Relaxed structures: In3GaTe4

In In3GaTe4, a fraction x of the In atoms was replaced by Al. Every composition used one cell of 8 atoms with 3 of these sites, and the atoms and the lattice relaxed.

In3GaTe4 (I-42m), relaxed in LDA (Quantum ESPRESSO):
{"group": "I-42m", "cell": {"a": 8.168, "c": 6.806}, "sites": [["Ga", "2a", 0, 0, 0], ["In", "2b", 0, 0, 0.5], ["In", "4c", 0, 0.5, 0], ["Te", "8i", 0.1839, 0.1839, 0.2334]]}

In3GaTe4 (I-42m), relaxed in PBE (CP2K):
{"group": "I-42m", "cell": {"a": 8.634, "c": 7.081}, "sites": [["Ga", "2a", 0, 0, 0], ["In", "2b", 0, 0, 0.5], ["In", "4c", 0, 0.5, 0], ["Te", "8i", 0.1755, 0.1755, 0.2327]]}

AlIn2GaTe4 (I222), unstable to distortion according to a learned potential, relaxed in LDA (Quantum ESPRESSO):
{"group": "I222", "cell": {"a": 6.853, "b": 7.885, "c": 7.969}, "sites": [["Al", "2d", 0, 0.5, 0], ["Ga", "2a", 0, 0, 0], ["In", "2b", 0, 0.5, 0.5], ["In", "2c", 0, 0, 0.5], ["Te", "8k", 0.2324, 0.1931, 0.8122]]}

AlIn2GaTe4 (I222), unstable to distortion according to a learned potential, relaxed in r2SCAN (our DFT code):
{"group": "I222", "cell": {"a": 6.946, "b": 8.378, "c": 8.48}, "sites": [["Al", "2d", 0, 0.5, 0], ["Ga", "2a", 0, 0, 0], ["In", "2b", 0, 0.5, 0.5], ["In", "2c", 0, 0, 0.5], ["Te", "8k", 0.2318, 0.1799, 0.8246]]}

AlIn2GaTe4 (I222), unstable to distortion according to a learned potential, relaxed in PBE (CP2K):
{"group": "I222", "cell": {"a": 7.001, "b": 8.404, "c": 8.523}, "sites": [["Al", "2d", 0, 0.5, 0], ["Ga", "2a", 0, 0, 0], ["In", "2b", 0, 0.5, 0.5], ["In", "2c", 0, 0, 0.5], ["Te", "8k", 0.232, 0.1829, 0.822]]}

Al2InGaTe4 (I222), unstable to distortion according to a learned potential, relaxed in r2SCAN (our DFT code):
{"group": "I222", "cell": {"a": 6.69, "b": 8.445, "c": 8.468}, "sites": [["Al", "2b", 0, 0.5, 0.5], ["Al", "2c", 0, 0, 0.5], ["Ga", "2a", 0, 0, 0], ["In", "2d", 0, 0.5, 0], ["Te", "8k", 0.249, 0.3286, 0.6711]]}

Al2InGaTe4 (I222), unstable to distortion according to a learned potential, relaxed in PBE (CP2K):
{"group": "I222", "cell": {"a": 6.747, "b": 8.453, "c": 8.485}, "sites": [["Al", "2b", 0, 0.5, 0.5], ["Al", "2c", 0, 0, 0.5], ["Ga", "2a", 0, 0, 0], ["In", "2d", 0, 0.5, 0], ["Te", "8k", 0.2471, 0.326, 0.6733]]}

Al3GaTe4 (I-42m), unstable to distortion according to a learned potential, relaxed in LDA (Quantum ESPRESSO):
{"group": "I-42m", "cell": {"a": 7.91, "c": 6.498}, "sites": [["Al", "2b", 0, 0, 0.5], ["Al", "4c", 0, 0.5, 0], ["Ga", "2a", 0, 0, 0], ["Te", "8i", 0.1851, 0.1851, 0.251]]}

Al3GaTe4 (I-42m), unstable to distortion according to a learned potential, relaxed in r2SCAN (our DFT code):
{"group": "I-42m", "cell": {"a": 8.299, "c": 6.614}, "sites": [["Al", "2b", 0, 0, 0.5], ["Al", "4c", 0, 0.5, 0], ["Ga", "2a", 0, 0, 0], ["Te", "8i", 0.1755, 0.1755, 0.2511]]}

Al3GaTe4 (I-42m), unstable to distortion according to a learned potential, relaxed in PBE (CP2K):
{"group": "I-42m", "cell": {"a": 8.28, "c": 6.666}, "sites": [["Al", "2b", 0, 0, 0.5], ["Al", "4c", 0, 0.5, 0], ["Ga", "2a", 0, 0, 0], ["Te", "8i", 0.1787, 0.1787, 0.2531]]}
